Crystal record: Pt3PdCoNiSi3Ge3 (Pm)

This crystal was derived from Pt3PdNi2Si6 (Pmm2; itself made from NiSi by substitution) by replacing 50% of the Ni by Co in an ordered pattern, then making a 1 + 1 superlattice of Si and Ge (010) planes (on the ordered crystal's own axes).

Structure relaxed by r2SCAN in our DFT code. Relaxed separately: the hybrid HSE06 (our DFT code), PBEsol (our DFT code) and the machine-learned potential MACE-MPA-0.

Computing times, on virtual CPUs of a shared AMD EPYC server
Method | k-points | One run
r2SCAN (our DFT code) | 10×7×3 | 3.3 min on 1 CPU
r2SCAN (VASP) | 10×7×3 | not given
PBEsol (our DFT code) | 10×7×3 | 2 min on 1 CPU
r2SCAN (our DFT code, second run) | 10×7×3 | 2.1 min on 1 CPU
OFR2 (VASP) | 10×7×3 | not given
HSE06 (our DFT code) | 10×7×3 | 1.9 min on 8 CPUs
HSE12s (our DFT code) | 10×7×3 | 2 min on 8 CPUs
MACE-MPA-0 | n/a | under 1 s on 1 CPU
One run is the wall time to compute the 12-atom cell from scratch, at fixed geometry with those k-points, plus any analysis of its bands, orbitals and charges, which differs between methods.

The properties listed below are for a state with no moment on Co or Ni. HSE06 tends to make a metal's bands too wide and its moments too large, so a GGA is often nearer to measurement. The density of states is a broadened average over interpolated bands, and can be 20% or more from the value at the Fermi level itself.

data_Pt3PdCoNiSi3Ge3
_symmetry_space_group_name_H-M 'Pm'
_symmetry_Int_Tables_number 6
_cell_length_a 4.91
_cell_length_b 3.418
_cell_length_c 10.139
_cell_angle_alpha 90
_cell_angle_beta 90.06
_cell_angle_gamma 90
loop_
_atom_site_label
_atom_site_fract_x
_atom_site_fract_y
_atom_site_fract_z
Ge1 0.8388 0 0.6639
Si1 0.1701 0.5 0.8081
Ge2 0.8395 0 0.9995
Si2 0.1712 0.5 0.1796
Ge3 0.8519 0 0.3359
Si3 0.1689 0.5 0.5121
Co1 0.322 0 0.6601
Ni1 0.3271 0 0.338
Pd1 0.3307 0 0.003
Pt1 0.6609 0.5 0.8298
Pt2 0.6619 0.5 0.1747
Pt3 0.657 0.5 0.4954

Method | Formation energy (eV/atom) | Volume per atom (Å³) | Bulk modulus (GPa) | Density of states within 0.4 eV of E_F (states/eV per atom)
r2SCAN | −0.339 | 14.18 | n/a | 0.17
HSE06 | −0.438 | 13.99 | n/a | 0.12
PBEsol | −0.455 | 13.96 | n/a | 0.19
MACE-MPA-0 | −0.367 | 14.37 | 159 | n/a

It has no band gap in r2SCAN. It has none in HSE06 or HSE12s either.

At 0 K, MACE-MPA-0 finds no imaginary vibration in a supercell of 48 atoms.